Relaxed structures from a DFT study of Cl on Se's site in GeSe2 (I-42d)

They can include metastable forms and reference structures, such as a clean host or a free molecule. Learned potentials proposed many of the starting structures, and made any amorphous part.

A periodic cell (ClGe16Se31, charge +1), relaxed in r2SCAN+rVV10:
48
Lattice="-11.5864 0 0 0 -11.5864 0 -5.7932 -5.7932 9.6418" pbc="T T T"
Ge -5.777 -11.572 0.01
Ge -5.774 -5.799 0.01
Se -1.466 -7.251 1.132
Cl -10.456 -10.144 1.202
Se -4.325 -10.139 1.214
Se -7.218 -7.248 1.204
Se -10.14 -4.341 1.201
Se -4.337 -4.348 1.208
Se -7.213 -1.449 1.198
Se -1.475 -1.443 1.255
Ge -5.784 -8.701 2.406
Ge -11.579 -2.915 2.425
Ge -5.773 -2.891 2.403
Ge -11.7 -8.542 2.517
Se -10.02 -7.267 3.498
Se -10.146 -13.031 3.6
Se -4.325 -13.044 3.615
Se -7.228 -10.162 3.596
Se -4.331 -7.261 3.616
Se -13.032 -4.352 3.614
Se -7.231 -4.318 3.612
Se -12.997 -10.112 3.67
Ge -8.684 -14.466 4.804
Ge -8.66 -8.739 4.818
Ge -14.477 -2.902 4.818
Ge -14.509 -8.682 4.868
Se -13.039 -13.041 6.024
Se -7.249 -13.037 6.031
Se -4.341 -10.167 6.032
Se -10.132 -10.131 6.029
Se -7.249 -7.222 5.976
Se -4.334 -4.355 6.019
Se -10.145 -4.331 5.992
Se -13.044 -7.266 6.082
Ge -14.473 -11.602 7.242
Ge -8.69 -11.585 7.229
Ge -8.721 -5.799 7.172
Ge -14.448 -5.74 7.238
Se -7.214 -15.955 8.369
Se -15.938 -13.037 8.444
Se -10.121 -13.028 8.438
Se -13.024 -10.165 8.441
Se -7.244 -10.132 8.424
Se -10.12 -7.218 8.437
Se -13.015 -15.905 8.461
Se -15.807 -7.212 8.556
Ge -5.912 -5.935 9.522
Ge -5.781 -11.557 9.612

A periodic cell (ClGe16Se31, charge -1), relaxed in r2SCAN+rVV10:
48
Lattice="-11.5864 0 0 0 -11.5864 0 -5.7932 -5.7932 9.6418" pbc="T T T"
Ge -5.788 -5.758 0.006
Ge -0.126 -5.676 0.03
Ge -5.774 -0.019 0.014
Cl -9.923 -11.014 1.079
Se -4.351 -10.132 1.201
Se -7.228 -7.225 1.185
Se -10.146 -4.3 1.21
Se -4.344 -4.335 1.239
Se -1.631 -6.857 1.332
Se -1.41 -1.51 1.282
Se -7.195 -1.447 1.269
Ge -11.511 -8.538 1.975
Ge -5.819 -8.696 2.402
Ge -11.537 -2.921 2.512
Ge -5.762 -2.894 2.461
Se -12.926 -9.996 3.466
Se -4.276 -13.047 3.629
Se -7.367 -10.068 3.555
Se -4.373 -7.297 3.644
Se -10.202 -7.079 3.618
Se -10.109 -13.057 3.738
Se -7.206 -4.322 3.684
Se -12.94 -4.325 3.811
Ge -14.416 -8.773 4.733
Ge -8.805 -8.538 4.728
Ge -8.643 -14.477 4.921
Ge -14.439 -14.45 4.915
Se -4.317 -10.201 5.96
Se -10.158 -10.078 5.968
Se -13.03 -7.273 5.971
Se -7.252 -7.238 5.998
Se -13.043 -12.998 6.142
Se -7.227 -12.993 6.09
Se -4.318 -4.336 6.063
Se -10.06 -4.305 6.19
Ge -8.693 -11.466 7.2
Ge -14.464 -5.862 7.188
Ge -14.523 -11.558 7.299
Ge -8.609 -5.806 7.292
Se -15.93 -7.465 8.14
Se -7.198 -10.007 8.305
Se -13.046 -16.006 8.438
Se -10.108 -12.934 8.416
Se -13.017 -10.102 8.437
Se -10.102 -7.247 8.459
Se -7.076 -16.049 8.574
Se -15.977 -12.957 8.557
Ge -17.283 -6.149 9.534

A periodic cell (ClGe16Se31, atomic moments summing to 0.7 μB), relaxed in r2SCAN+rVV10:
48
Lattice="-11.5864 0 0 0 -11.5864 0 -5.7932 -5.7932 9.6418" pbc="T T T"
Ge -5.789 -5.756 0.001
Ge -5.767 -0.028 0.013
Cl -10.123 -10.639 1.043
Se -4.338 -10.138 1.194
Se -7.215 -7.239 1.174
Se -10.134 -4.287 1.196
Se -4.341 -4.345 1.234
Se -7.203 -1.451 1.248
Se -1.538 -6.991 1.268
Se -1.42 -1.489 1.256
Ge -11.565 -8.457 2.337
Ge -5.791 -8.693 2.386
Ge -11.558 -2.918 2.482
Ge -5.762 -2.893 2.452
Se -7.321 -10.093 3.538
Se -12.948 -10.046 3.527
Se -4.294 -13.047 3.642
Se -4.349 -7.284 3.635
Se -10.141 -13.052 3.704
Se -10.102 -7.078 3.676
Se -13.005 -4.351 3.691
Se -7.221 -4.322 3.657
Ge -14.441 -8.732 4.783
Ge -8.702 -8.613 4.784
Ge -14.447 -14.478 4.875
Ge -8.655 -14.469 4.882
Se -4.309 -10.207 5.958
Se -10.127 -10.107 5.96
Se -13.012 -7.269 5.992
Se -7.229 -7.23 6.028
Se -4.307 -4.358 6.048
Se -13.032 -13.043 6.118
Se -7.22 -13.018 6.075
Se -10.092 -4.31 6.123
Ge -8.677 -11.514 7.2
Ge -14.456 -5.85 7.206
Ge -14.501 -11.596 7.275
Ge -8.651 -5.797 7.263
Se -15.883 -7.423 8.274
Se -13.037 -16.001 8.45
Se -10.123 -12.953 8.411
Se -7.225 -10.049 8.362
Se -7.116 -16.024 8.491
Se -15.989 -13.004 8.497
Se -13.065 -10.125 8.464
Se -10.082 -7.253 8.468
Ge -5.752 -6.069 9.52
Ge -5.836 -11.483 9.638

A periodic cell (ClGe16Se31, charge +1), relaxed in r2SCAN+rVV10:
48
Lattice="-11.5864 0 0 0 -11.5864 0 -5.7932 -5.7932 9.6418" pbc="T T T"
Ge -5.781 -5.794 0.013
Se -1.499 -7.263 1.123
Cl -10.469 -10.172 1.196
Se -4.321 -10.134 1.21
Se -7.225 -7.249 1.2
Se -4.332 -4.353 1.211
Se -10.163 -4.347 1.21
Se -7.202 -1.444 1.187
Se -1.454 -1.417 1.266
Ge -5.795 -8.71 2.397
Ge -11.578 -2.897 2.438
Ge -5.769 -2.89 2.396
Ge -11.752 -8.481 2.578
Se -10.033 -7.221 3.502
Se -10.127 -13.036 3.616
Se -4.323 -13.045 3.611
Se -7.261 -10.16 3.572
Se -4.351 -7.273 3.625
Se -13.021 -4.336 3.633
Se -7.225 -4.319 3.605
Se -13.019 -10.109 3.666
Ge -14.48 -14.48 4.827
Ge -8.664 -14.468 4.815
Ge -8.686 -8.732 4.802
Ge -2.954 -8.694 4.885
Se -7.258 -7.22 5.942
Se -13.048 -13.027 6.033
Se -7.239 -13.014 6.026
Se -10.16 -10.115 6.022
Se -4.329 -4.354 6.027
Se -10.12 -4.327 6.015
Se -4.371 -10.171 6.061
Se -13.048 -7.278 6.061
Ge -8.703 -11.571 7.205
Ge -14.441 -5.751 7.234
Ge -8.69 -5.799 7.186
Ge -14.492 -11.605 7.261
Se -12.996 -15.918 8.443
Se -7.198 -15.945 8.379
Se -10.144 -13.013 8.407
Se -7.266 -10.121 8.422
Se -10.094 -7.226 8.438
Se -15.96 -13.036 8.464
Se -13.042 -10.164 8.455
Se -15.815 -7.223 8.522
Ge -5.868 -5.91 9.54
Ge -11.55 -17.372 9.64
Ge -5.809 -11.549 9.617

A periodic cell (ClGe16Se31, charge -1), relaxed in r2SCAN+rVV10:
48
Lattice="-11.5864 0 0 0 -11.5864 0 -5.7932 -5.7932 9.6418" pbc="T T T"
Ge -5.777 -5.745 0.012
Ge -0.092 -5.694 0.011
Se -4.251 -10.116 1.211
Cl -10.464 -9.877 1.24
Se -7.19 -7.226 1.208
Se -1.53 -7.19 1.167
Se -4.281 -4.336 1.211
Se -7.075 -1.409 1.24
Se -10.307 -4.24 1.254
Se -1.426 -1.158 1.591
Ge -5.762 -8.711 2.388
Ge -5.696 -2.886 2.443
Ge -11.67 -8.539 2.451
Ge -11.738 -2.817 2.538
Se -7.303 -10.172 3.472
Se -10.098 -13.028 3.599
Se -13.06 -10.034 3.64
Se -10.148 -7.173 3.601
Se -4.399 -7.219 3.635
Se -7.214 -4.327 3.554
Se -4.352 -13.057 3.76
Se -13.019 -4.33 3.832
Ge -8.718 -8.726 4.703
Ge -8.642 -2.87 4.774
Ge -14.489 -8.588 4.872
Ge -14.512 -14.493 4.984
Se -7.318 -7.173 5.778
Se -10.142 -10.153 5.953
Se -13.068 -7.135 6.037
Se -10.128 -4.273 5.964
Se -7.226 -13.072 6.069
Se -13.088 -12.952 6.112
Se -4.343 -10.032 6.084
Se -4.362 -4.314 6.235
Ge -8.703 -5.738 7.119
Ge -8.73 -11.628 7.188
Ge -14.508 -11.481 7.312
Ge -14.47 -5.759 7.415
Se -10.117 -7.237 8.333
Se -7.089 -16.318 8.44
Se -10.204 -13.024 8.413
Se -7.322 -10.11 8.354
Se -12.894 -15.861 8.454
Se -15.957 -12.916 8.519
Se -13.039 -10.056 8.517
Se -15.532 -7.113 8.934
Ge -6.443 -7.139 8.878
Ge -11.468 -17.353 9.608

A periodic cell (ClGe16Se31, charge -1), relaxed in r2SCAN+rVV10:
48
Lattice="-11.5864 0 0 0 -11.5864 0 -5.7932 -5.7932 9.6418" pbc="T T T"
Ge -5.819 -0.046 0.034
Ge -11.711 -11.647 0.587
Se -1.698 -1.934 1.041
Se -1.365 -7.262 1.124
Se -7.217 -7.273 1.157
Se -10.17 -4.437 1.225
Se -4.344 -4.372 1.165
Se -7.24 -1.518 1.234
Se -4.367 -10.204 1.256
Cl -9.853 -9.374 1.269
Ge -5.789 -8.7 2.407
Ge -11.755 -3.06 2.381
Ge -5.798 -2.975 2.419
Ge -11.428 -8.434 2.474
Se -12.846 -10.091 3.419
Se -10.237 -13.161 3.509
Se -4.272 -7.278 3.551
Se -7.282 -4.423 3.574
Se -4.353 -13.173 3.675
Se -7.248 -10.073 3.672
Se -13.016 -4.531 3.768
Se -10.151 -7.079 3.897
Ge -14.368 -8.713 4.732
Ge -8.76 -2.969 4.751
Ge -8.657 -8.628 4.915
Ge -14.501 -3.055 4.868
Se -7.287 -13.085 5.88
Se -4.245 -10.179 5.861
Se -13.034 -13.109 5.967
Se -10.12 -10.154 6.008
Se -13.084 -7.294 6.098
Se -10.14 -4.373 6.074
Se -4.373 -4.412 6.141
Se -7.208 -7.244 6.155
Ge -8.69 -11.668 7.146
Ge -14.437 -11.611 7.136
Ge -8.636 -5.734 7.333
Ge -14.626 -5.947 7.39
Se -15.966 -13.016 8.256
Se -7.245 -10.201 8.301
Se -10.116 -13.076 8.418
Se -13.026 -10.19 8.403
Se -10.149 -7.223 8.43
Se -13.089 -16.036 8.46
Se -7.237 -16.013 8.623
Se -16.033 -7.267 8.645
Ge -5.763 -11.579 9.535
Ge -11.565 -11.623 9.608

A periodic cell (ClGe32Se63, charge +1), relaxed in r2SCAN+rVV10:
96
Lattice="0 -11.5864 -9.6418 -11.5864 0 -9.6418 11.5864 0 -9.6418" pbc="T T T"
Se -1.423 -10.121 -25.279
Ge 2.915 -8.727 -24.105
Se -4.342 -10.152 -22.904
Se 1.454 -10.128 -22.886
Se -1.461 -7.252 -22.89
Ge 2.89 -5.798 -21.697
Se -1.453 -10.15 -20.487
Se 4.35 -10.145 -20.493
Se -4.34 -7.231 -20.487
Se 1.45 -7.243 -20.493
Se -1.434 -4.358 -20.501
Se -7.276 -10.127 -20.432
Ge -5.794 -11.58 -19.273
Ge 5.793 -11.585 -19.285
Ge 0.004 -5.801 -19.291
Ge 5.79 -5.798 -19.278
Cl -10.435 -10.134 -18.083
Se -4.349 -10.135 -18.079
Se 1.436 -10.136 -18.081
Se 7.234 -10.135 -18.085
Se -7.225 -7.237 -18.085
Se -1.437 -7.232 -18.074
Se 4.351 -7.242 -18.071
Se -4.353 -4.332 -18.084
Se 1.442 -4.331 -18.101
Se -1.469 -1.421 -18.005
Ge -5.798 -8.696 -16.879
Ge 0 -8.688 -16.873
Ge 5.792 -8.693 -16.876
Ge 0.006 -2.927 -16.86
Ge 5.799 -2.905 -16.869
Ge 11.47 -8.547 -16.77
Se -10.05 -7.256 -15.765
Se -7.275 -10.152 -15.721
Se -1.454 -10.122 -15.667
Se 4.35 -10.132 -15.667
Se -4.368 -7.253 -15.658
Se 1.446 -7.254 -15.661
Se 7.249 -7.253 -15.676
Se -7.242 -4.324 -15.665
Se -1.468 -4.342 -15.675
Se 4.343 -4.335 -15.666
Se -4.345 -1.457 -15.67
Se 1.432 -1.469 -15.662
Ge -2.898 -8.679 -14.464
Ge 2.905 -8.688 -14.467
Ge -8.695 -2.894 -14.454
Ge -2.902 -2.894 -14.458
Ge 2.908 -2.895 -14.456
Ge 8.666 -8.681 -14.438
Se 1.458 -10.146 -13.269
Se -7.26 -7.222 -13.303
Se -10.136 -4.342 -13.251
Se -4.346 -4.34 -13.256
Se 1.46 -4.34 -13.255
Se 7.255 -4.344 -13.257
Se -1.458 -1.436 -13.272
Se 4.34 -1.427 -13.274
Se -4.343 -10.113 -13.243
Se 4.342 -7.257 -13.244
Se -1.454 -7.243 -13.249
Se -7.252 -1.468 -13.218
Ge 2.92 -11.552 -12.055
Ge -2.902 -5.79 -12.059
Ge 2.906 -5.793 -12.059
Ge 8.664 -0.011 -12.079
Ge 8.687 -5.79 -12.048
Ge -2.899 -0.006 -12.045
Ge 2.902 -0.002 -12.049
Se -1.426 -10.158 -10.882
Se 1.43 -7.219 -10.858
Se -7.242 -4.365 -10.853
Se 4.346 -4.357 -10.85
Se -4.366 -1.437 -10.856
Se 1.445 -1.437 -10.856
Se -4.344 -7.229 -10.849
Se -1.471 -4.341 -10.84
Se -10.045 -1.436 -10.752
Se 7.25 -1.44 -10.84
Ge 11.474 -0.143 -9.751
Ge 0.006 -5.758 -9.659
Ge 5.8 -5.788 -9.644
Ge 0.001 -0.002 -9.641
Se -1.468 -7.264 -8.517
Se -4.354 -4.351 -8.438
Se 1.445 -4.354 -8.422
Se -1.437 -1.454 -8.437
Se -7.222 -1.448 -8.424
Se 4.35 -1.442 -8.442
Ge 0.003 -2.891 -7.226
Ge 5.789 -2.89 -7.238
Se -1.43 -4.339 -6.016
Se -4.337 -1.463 -6.03
Se 1.451 -1.453 -6.022
Ge -2.895 -2.906 -4.828
Se -1.462 -1.438 -3.631

A periodic cell (ClGe32Se63, charge -1), relaxed in r2SCAN+rVV10:
96
Lattice="0 -11.5864 -9.6418 -11.5864 0 -9.6418 11.5864 0 -9.6418" pbc="T T T"
Se -1.472 -10.019 -25.472
Ge -2.858 -8.72 -24.155
Se 1.427 -10.136 -22.972
Se -1.445 -7.213 -22.951
Se -4.356 -10.087 -22.878
Ge -2.936 -11.566 -21.72
Ge 2.863 -11.536 -21.725
Ge -2.873 -5.804 -21.714
Se -7.249 -10.233 -20.523
Se -1.484 -10.128 -20.51
Se 4.328 -10.113 -20.508
Se -4.343 -7.234 -20.515
Se 1.463 -7.218 -20.53
Se -1.423 -4.366 -20.499
Ge 0.13 -0.319 -19.415
Ge -0.031 -11.553 -19.299
Ge 5.778 -11.532 -19.284
Ge -5.792 -5.818 -19.285
Ge 0.027 -5.801 -19.299
Cl -9.894 -10.984 -18.217
Se -4.375 -10.157 -18.091
Se 1.432 -10.127 -18.091
Se 7.225 -10.108 -18.069
Se -7.239 -7.246 -18.071
Se -1.421 -7.226 -18.07
Se 4.355 -7.222 -18.095
Se 1.478 -4.387 -18.062
Se -4.346 -4.345 -18.122
Se -1.364 -1.533 -18.066
Ge -5.828 -8.729 -16.878
Ge 0.001 -8.69 -16.869
Ge 5.795 -8.649 -16.865
Ge 0.04 -2.983 -16.82
Ge 5.802 -2.908 -16.832
Se -7.24 -4.353 -15.778
Se -4.301 -1.45 -15.754
Se -7.32 -10.116 -15.689
Se -1.46 -10.114 -15.66
Se 4.327 -10.115 -15.711
Se -4.366 -7.277 -15.692
Se -10.234 -7.187 -15.672
Se 1.438 -7.263 -15.642
Se 7.187 -7.239 -15.589
Se -1.466 -4.381 -15.647
Se 4.367 -4.36 -15.618
Se 1.43 -1.538 -15.558
Ge -8.788 -8.599 -14.553
Ge -2.895 -8.664 -14.453
Ge 2.897 -8.707 -14.458
Ge -2.894 -2.881 -14.491
Ge 2.916 -2.952 -14.379
Ge 8.673 -2.816 -14.4
Se -7.188 -1.465 -13.387
Se 1.473 -10.184 -13.283
Se -7.246 -7.301 -13.271
Se -10.085 -4.393 -13.336
Se -4.363 -4.336 -13.334
Se -1.481 -1.395 -13.306
Se -4.279 -10.084 -13.154
Se 4.28 -7.267 -13.181
Se -1.471 -7.224 -13.243
Se 1.443 -4.382 -13.192
Se 7.259 -4.282 -13.18
Se 4.327 -1.454 -13.204
Ge -8.644 -5.809 -12.098
Ge -2.919 -5.74 -12.08
Ge -8.649 -0.081 -12.143
Ge -2.803 -11.501 -11.959
Ge 2.809 -5.868 -11.946
Se -10.142 -1.662 -11.191
Se -1.45 -4.256 -10.985
Se -4.381 -7.173 -10.89
Se -7.261 -4.335 -10.856
Se 4.294 -4.405 -10.809
Se -4.333 -1.455 -10.849
Se 1.447 -1.389 -10.838
Se 7.299 -1.355 -10.8
Se -1.249 -10.183 -10.677
Se 1.325 -7.242 -10.702
Ge -5.8 -5.752 -9.639
Ge -0.153 -5.692 -9.6
Ge -5.8 -0.049 -9.636
Se 1.378 -4.226 -8.516
Se 4.357 -1.435 -8.472
Se -4.348 -4.332 -8.415
Se -7.227 -1.486 -8.402
Se -1.467 -1.379 -8.412
Se -1.624 -6.811 -8.205
Ge 0.001 -8.604 -7.653
Ge 5.808 -2.888 -7.284
Ge -0.031 -2.848 -7.227
Se -1.488 -4.252 -5.979
Se 1.452 -1.452 -6.015
Se -4.394 -1.42 -5.976
Ge 2.925 -2.928 -4.892
Se -1.442 -1.369 -3.596

A periodic cell (ClGe32Se63, atomic moments summing to 0.7 μB), relaxed in r2SCAN+rVV10:
96
Lattice="0 -11.5864 -9.6418 -11.5864 0 -9.6418 11.5864 0 -9.6418" pbc="T T T"
Se -1.415 -10.033 -25.358
Ge -2.898 -8.699 -24.107
Se -4.36 -10.137 -22.904
Se 1.445 -10.12 -22.927
Se -1.47 -7.228 -22.912
Ge -2.921 -11.583 -21.707
Ge 2.884 -11.563 -21.715
Se -7.263 -10.201 -20.514
Se -1.469 -10.143 -20.505
Se 4.338 -10.136 -20.5
Se -4.349 -7.231 -20.507
Se 1.453 -7.235 -20.512
Se -1.442 -4.36 -20.497
Ge 0.035 -0.269 -19.456
Ge -0.017 -11.575 -19.299
Ge 5.789 -11.572 -19.298
Ge 0.008 -5.802 -19.299
Cl -10.132 -10.65 -18.289
Se -4.38 -10.151 -18.099
Se 1.428 -10.138 -18.09
Se 7.233 -10.13 -18.093
Se -7.24 -7.253 -18.109
Se -1.436 -7.241 -18.091
Se 4.352 -7.235 -18.087
Se 1.456 -4.37 -18.08
Se -4.35 -4.346 -18.112
Se -1.41 -1.496 -18.071
Ge -5.827 -8.714 -16.894
Ge -0.004 -8.692 -16.879
Ge 5.797 -8.678 -16.885
Ge 0.014 -2.958 -16.851
Ge 5.778 -2.904 -16.865
Se -7.348 -10.108 -15.73
Se -1.459 -10.121 -15.67
Se 4.345 -10.124 -15.695
Se -4.386 -7.276 -15.675
Se 1.436 -7.264 -15.654
Se -7.241 -4.352 -15.737
Se -1.465 -4.364 -15.655
Se -4.316 -1.459 -15.722
Se 7.218 -7.25 -15.644
Se -10.131 -7.101 -15.58
Se 4.344 -4.347 -15.648
Se 1.429 -1.501 -15.631
Ge -2.907 -8.682 -14.467
Ge 2.898 -8.705 -14.469
Ge -8.717 -8.631 -14.472
Ge -2.902 -2.893 -14.476
Ge 8.667 -2.884 -14.461
Ge 2.901 -2.917 -14.427
Se 1.473 -10.17 -13.272
Se -10.099 -4.38 -13.303
Se -4.36 -4.34 -13.295
Se -7.207 -1.474 -13.337
Se -1.475 -1.417 -13.294
Se -4.33 -10.108 -13.217
Se -7.219 -7.269 -13.233
Se 4.308 -7.264 -13.224
Se -1.475 -7.243 -13.249
Se 1.449 -4.363 -13.233
Se 7.241 -4.327 -13.24
Se 4.331 -1.45 -13.24
Ge -8.663 -5.804 -12.062
Ge -2.918 -5.77 -12.073
Ge 8.687 -5.791 -12.06
Ge -8.661 -0.061 -12.116
Ge -2.88 -11.568 -12.05
Ge 2.854 -5.835 -12.016
Se -10.114 -1.632 -11.073
Se -4.359 -7.208 -10.865
Se -1.463 -4.294 -10.929
Se -4.346 -1.459 -10.857
Se 1.434 -1.414 -10.871
Se -1.342 -10.212 -10.826
Se 1.357 -7.229 -10.799
Se 4.317 -4.381 -10.849
Se -7.247 -4.342 -10.849
Se 7.263 -1.418 -10.844
Ge 5.79 -5.801 -9.654
Ge -5.805 -0.031 -9.654
Ge -5.8 -5.782 -9.643
Ge -0.071 -5.716 -9.642
Se 1.412 -4.285 -8.476
Se 4.359 -1.451 -8.466
Se -1.547 -7.04 -8.368
Se -4.363 -4.336 -8.435
Se -7.244 -1.457 -8.425
Se -1.455 -1.425 -8.438
Ge 0.005 -8.489 -7.271
Ge 5.803 -2.897 -7.265
Ge -0.013 -2.866 -7.234
Se -1.454 -4.306 -6.019
Se -4.367 -1.453 -6.028
Se 1.454 -1.455 -6.023
Ge 2.915 -2.921 -4.869
Se -1.471 -1.436 -3.633

A periodic cell (ClGe32Se63, charge -1), relaxed in r2SCAN+rVV10:
96
Lattice="0 -11.5864 -9.6418 -11.5864 0 -9.6418 11.5864 0 -9.6418" pbc="T T T"
Se -1.401 -10.113 -25.325
Ge -2.861 -8.692 -24.115
Se -4.301 -10.126 -22.898
Se 1.487 -10.128 -22.88
Se -1.463 -7.23 -22.896
Ge -2.878 -11.581 -21.677
Ge -2.933 -5.835 -21.678
Ge -8.683 -11.577 -21.594
Se 4.382 -10.166 -20.478
Se -7.126 -10.098 -20.53
Se -1.426 -10.135 -20.482
Se -4.392 -7.268 -20.477
Se 1.428 -7.198 -20.496
Se -1.496 -4.354 -20.498
Ge -5.781 -11.563 -19.266
Ge 0.035 -11.566 -19.282
Ge -5.771 -5.782 -19.252
Ge -0.014 -5.761 -19.281
Ge 5.781 -5.82 -19.283
Se 7.276 -10.164 -18.088
Se 1.457 -10.106 -18.074
Se 4.358 -7.276 -18.071
Se -1.435 -7.224 -18.074
Se -4.324 -4.306 -18.084
Se 1.366 -4.286 -18.067
Se -4.343 -10.136 -18.027
Cl -10.348 -9.937 -18.003
Se -7.227 -7.207 -18.046
Se -1.355 -1.208 -17.711
Ge -5.792 -8.672 -16.863
Ge 0.013 -8.658 -16.864
Ge 5.809 -8.732 -16.885
Ge 5.795 -2.922 -16.889
Ge -5.78 -2.898 -16.85
Ge -0.102 -2.901 -16.792
Se 4.369 -10.158 -15.656
Se -7.283 -10.094 -15.69
Se -1.433 -10.102 -15.668
Se 7.247 -7.281 -15.681
Se -4.344 -7.215 -15.677
Se 4.356 -4.364 -15.676
Se -7.256 -4.321 -15.66
Se 1.483 -7.257 -15.646
Se -10.149 -7.17 -15.577
Se -4.362 -1.486 -15.593
Se 1.465 -1.512 -15.645
Se -1.423 -4.407 -15.51
Ge -2.908 -8.668 -14.476
Ge 2.931 -2.908 -14.458
Ge -8.686 -8.656 -14.445
Ge 2.902 -8.736 -14.439
Ge -2.901 -2.933 -14.414
Ge -8.648 -2.844 -14.423
Se -4.414 -10.09 -13.347
Se 4.351 -7.262 -13.269
Se 7.256 -4.372 -13.282
Se -7.229 -1.34 -13.298
Se 1.455 -10.126 -13.177
Se -1.464 -7.311 -13.184
Se -7.253 -7.211 -13.229
Se -4.348 -4.356 -13.188
Se 1.507 -4.351 -13.223
Se -10.119 -4.267 -13.222
Se 4.379 -1.465 -13.249
Se -1.458 -1.446 -13.25
Ge -2.948 -11.505 -12.158
Ge 2.942 -0.005 -12.063
Ge -8.705 -5.755 -12.04
Ge -2.898 -5.822 -12.026
Ge 2.933 -5.817 -12.04
Se 7.249 -1.454 -10.959
Se -1.314 -10.512 -10.85
Se 1.476 -1.422 -10.85
Se -4.345 -7.26 -10.827
Se 1.461 -7.242 -10.847
Se -7.266 -4.351 -10.792
Se -1.443 -4.366 -10.849
Se 4.375 -4.363 -10.844
Se -4.311 -1.422 -10.805
Ge 10.895 -1.355 -10.482
Se -9.778 -1.333 -10.435
Ge 0.024 -5.788 -9.652
Ge 5.859 -0.035 -9.671
Se -1.415 -7.266 -8.482
Se 1.462 -4.34 -8.45
Se -4.36 -4.382 -8.445
Se -7.215 -1.448 -8.427
Se -1.402 -1.437 -8.442
Se 4.4 -1.437 -8.435
Ge 0.022 -8.597 -7.174
Ge 0.03 -2.891 -7.235
Se -1.411 -4.378 -6.084
Se -4.317 -1.523 -6.06
Se 1.469 -1.451 -6.028
Ge -2.874 -2.963 -4.872
Se -1.52 -1.333 -3.851

A periodic cell (ClGe32Se63, charge -1), relaxed in r2SCAN+rVV10:
96
Lattice="0 -11.5864 -9.6418 -11.5864 0 -9.6418 11.5864 0 -9.6418" pbc="T T T"
Se -1.235 -10.102 -25.507
Ge -2.775 -8.773 -24.206
Ge 2.946 -8.606 -23.99
Se -4.257 -10.179 -23.006
Se 1.471 -10.084 -22.862
Se -1.431 -7.312 -22.917
Ge 2.895 -11.57 -21.697
Ge 8.711 -11.56 -21.637
Ge 2.918 -5.755 -21.602
Se -1.451 -10.151 -20.494
Se -7.285 -10.136 -20.474
Se -4.387 -7.268 -20.528
Se 1.454 -7.239 -20.485
Se -1.475 -4.441 -20.539
Se 4.325 -10.16 -20.442
Ge 0.002 -11.583 -19.285
Ge -5.813 -11.534 -19.275
Ge -0.028 -5.841 -19.273
Ge 5.81 -5.797 -19.22
Ge -0.071 -0.043 -18.794
Se -1.661 -1.879 -18.284
Se 7.227 -10.177 -18.08
Se -4.373 -10.104 -18.053
Se 1.435 -10.148 -18.065
Se -1.463 -7.301 -18.082
Se -7.231 -7.199 -18.096
Se -4.337 -4.333 -18.092
Cl -9.852 -9.327 -17.967
Se 4.364 -7.248 -18.025
Se 1.369 -4.447 -17.986
Ge 5.784 -8.747 -16.863
Ge -5.806 -8.639 -16.859
Ge -0.169 -2.989 -16.9
Ge -5.8 -2.933 -16.852
Ge -0.024 -8.722 -16.848
Ge -11.415 -8.397 -16.761
Se 1.324 -1.443 -15.814
Se 1.451 -7.298 -15.667
Se 7.316 -7.34 -15.722
Se 4.299 -4.276 -15.71
Se 4.338 -10.162 -15.627
Se -1.475 -10.142 -15.63
Se -7.236 -10.046 -15.597
Se -4.342 -7.229 -15.645
Se -7.264 -4.346 -15.63
Se -4.389 -1.512 -15.594
Se -1.448 -4.436 -15.51
Se -10.124 -7.038 -15.341
Ge 2.812 -2.818 -14.571
Ge -2.937 -8.707 -14.426
Ge 2.869 -8.738 -14.417
Ge -2.921 -2.953 -14.418
Ge -8.653 -2.872 -14.386
Se -4.363 -10.189 -13.278
Se 4.336 -7.226 -13.315
Se 7.262 -4.397 -13.319
Se 1.449 -4.299 -13.32
Se -1.466 -1.466 -13.267
Se 4.278 -1.41 -13.345
Se 1.422 -10.119 -13.161
Se -1.48 -7.292 -13.199
Se -4.362 -4.351 -13.155
Se -7.271 -1.376 -13.204
Se -7.189 -7.213 -13.105
Se -10.099 -4.285 -13.146
Ge 8.677 -5.873 -12.109
Ge 2.934 -5.722 -12.136
Ge -2.884 -0.017 -12.057
Ge -2.891 -5.809 -12.006
Ge -8.797 -0.055 -11.92
Se 1.445 -7.133 -10.961
Se -1.454 -4.307 -10.862
Se 4.388 -4.322 -10.894
Se 7.173 -1.455 -10.925
Se 1.434 -1.427 -10.875
Se -10.238 -1.435 -10.753
Se -4.354 -1.404 -10.819
Se -1.501 -10.247 -10.681
Se -4.296 -7.24 -10.742
Se -7.238 -4.329 -10.727
Ge 5.812 -5.778 -9.662
Ge 0.061 -5.692 -9.688
Ge 5.789 -0.042 -9.641
Se -1.324 -7.168 -8.451
Se -4.347 -4.329 -8.391
Se 1.491 -4.28 -8.445
Se -1.418 -1.453 -8.431
Se 4.354 -1.468 -8.405
Se -7.229 -1.423 -8.436
Ge -5.785 -2.857 -7.223
Ge 0.032 -2.877 -7.204
Se -1.417 -4.327 -6.023
Se -4.332 -1.454 -5.982
Se 1.462 -1.459 -5.964
Ge -2.862 -2.894 -4.793
Se -1.449 -1.479 -3.544
